Relaxed structures: Au2Cu2SnSb

In Au2Cu2SnSb, every Cu atom was replaced by Ni, Pd or Ag. Each began in the structure of Au2Cu2SnSb, and the atoms and the lattice relaxed within its symmetry.

Au2Cu2SnSb (I4mm), relaxed in SOGGA11 (VASP):
{"group": "I4mm", "cell": {"a": 4.154, "c": 13.046}, "sites": [["Au", "2a", 0, 0, 0.1286], ["Au", "2a", 0, 0, 0.869], ["Cu", "4b", 0, 0.5, 0], ["Sb", "2a", 0, 0, 0.3432], ["Sn", "2a", 0, 0, 0.6591]]}

Au2Ni2SnSb (I4mm), relaxed in PBEsol (our DFT code):
{"group": "I4mm", "cell": {"a": 4.096, "c": 12.295}, "sites": [["Au", "2a", 0, 0, 0.1347], ["Au", "2a", 0, 0, 0.8644], ["Ni", "4b", 0, 0.5, 0.4992], ["Sb", "2a", 0, 0, 0.3598], ["Sn", "2a", 0, 0, 0.6428]]}

Au2Ni2SnSb (I4mm), relaxed in SOGGA11 (VASP):
{"group": "I4mm", "cell": {"a": 4.122, "c": 12.765}, "sites": [["Au", "2a", 0, 0, 0.1356], ["Au", "2a", 0, 0, 0.8632], ["Ni", "4b", 0, 0.5, 0.4995], ["Sb", "2a", 0, 0, 0.3538], ["Sn", "2a", 0, 0, 0.6483]]}

Au2Pd2SnSb (I4mm), relaxed in PBEsol (our DFT code):
{"group": "I4mm", "cell": {"a": 4.156, "c": 13.031}, "sites": [["Au", "2a", 0, 0, 0.1462], ["Au", "2a", 0, 0, 0.8529], ["Pd", "4b", 0, 0.5, 0.0002], ["Sb", "2a", 0, 0, 0.354], ["Sn", "2a", 0, 0, 0.6465]]}

Au2Pd2SnSb (I4mm), relaxed in SOGGA11 (VASP):
{"group": "I4mm", "cell": {"a": 4.186, "c": 13.266}, "sites": [["Au", "2a", 0, 0, 0.1456], ["Au", "2a", 0, 0, 0.8533], ["Pd", "4b", 0, 0.5, 0.0003], ["Sb", "2a", 0, 0, 0.3518], ["Sn", "2a", 0, 0, 0.6487]]}

Au2Ag2SnSb (I4mm), relaxed in PBEsol (our DFT code):
{"group": "I4mm", "cell": {"a": 4.113, "c": 14.146}, "sites": [["Ag", "4b", 0, 0.5, 0.0006], ["Au", "2a", 0, 0, 0.1392], ["Au", "2a", 0, 0, 0.8592], ["Sb", "2a", 0, 0, 0.3349], ["Sn", "2a", 0, 0, 0.6655]]}

Au2Ag2SnSb (I4mm), relaxed in SOGGA11 (VASP):
{"group": "I4mm", "cell": {"a": 4.143, "c": 14.588}, "sites": [["Ag", "4b", 0, 0.5, 0.0007], ["Au", "2a", 0, 0, 0.139], ["Au", "2a", 0, 0, 0.8591], ["Sb", "2a", 0, 0, 0.3298], ["Sn", "2a", 0, 0, 0.6708]]}

Au2Ag2SnSb (I4mm), relaxed in HSE06 (our DFT code):
{"group": "I4mm", "cell": {"a": 4.174, "c": 14.212}, "sites": [["Ag", "4b", 0, 0.5, 0.0004], ["Au", "2a", 0, 0, 0.1402], ["Au", "2a", 0, 0, 0.858], ["Sb", "2a", 0, 0, 0.3358], ["Sn", "2a", 0, 0, 0.6653]]}

Au2Ag2SnSb (I4mm), held on the lattice of Au2Cu2SnSb, relaxed in r2SCAN (our DFT code):
{"group": "I4mm", "cell": {"a": 4.21, "c": 12.488}, "sites": [["Ag", "4b", 0, 0.5, 0.0006], ["Au", "2a", 0, 0, 0.1405], ["Au", "2a", 0, 0, 0.8583], ["Sb", "2a", 0, 0, 0.3463], ["Sn", "2a", 0, 0, 0.6537]]}

Au2Ag2SnSb (I4mm), held on the lattice of Au2Cu2SnSb, relaxed in PBEsol (our DFT code):
{"group": "I4mm", "cell": {"a": 4.156, "c": 12.523}, "sites": [["Ag", "4b", 0, 0.5, 0.0005], ["Au", "2a", 0, 0, 0.1406], ["Au", "2a", 0, 0, 0.8584], ["Sb", "2a", 0, 0, 0.3454], ["Sn", "2a", 0, 0, 0.6547]]}

Au2Ag2SnSb (I4mm), held on the lattice of Au2Cu2SnSb, relaxed in SOGGA11 (VASP):
{"group": "I4mm", "cell": {"a": 4.153, "c": 13.048}, "sites": [["Ag", "4b", 0, 0.5, 0.0007], ["Au", "2a", 0, 0, 0.14], ["Au", "2a", 0, 0, 0.8585], ["Sb", "2a", 0, 0, 0.3399], ["Sn", "2a", 0, 0, 0.6601]]}
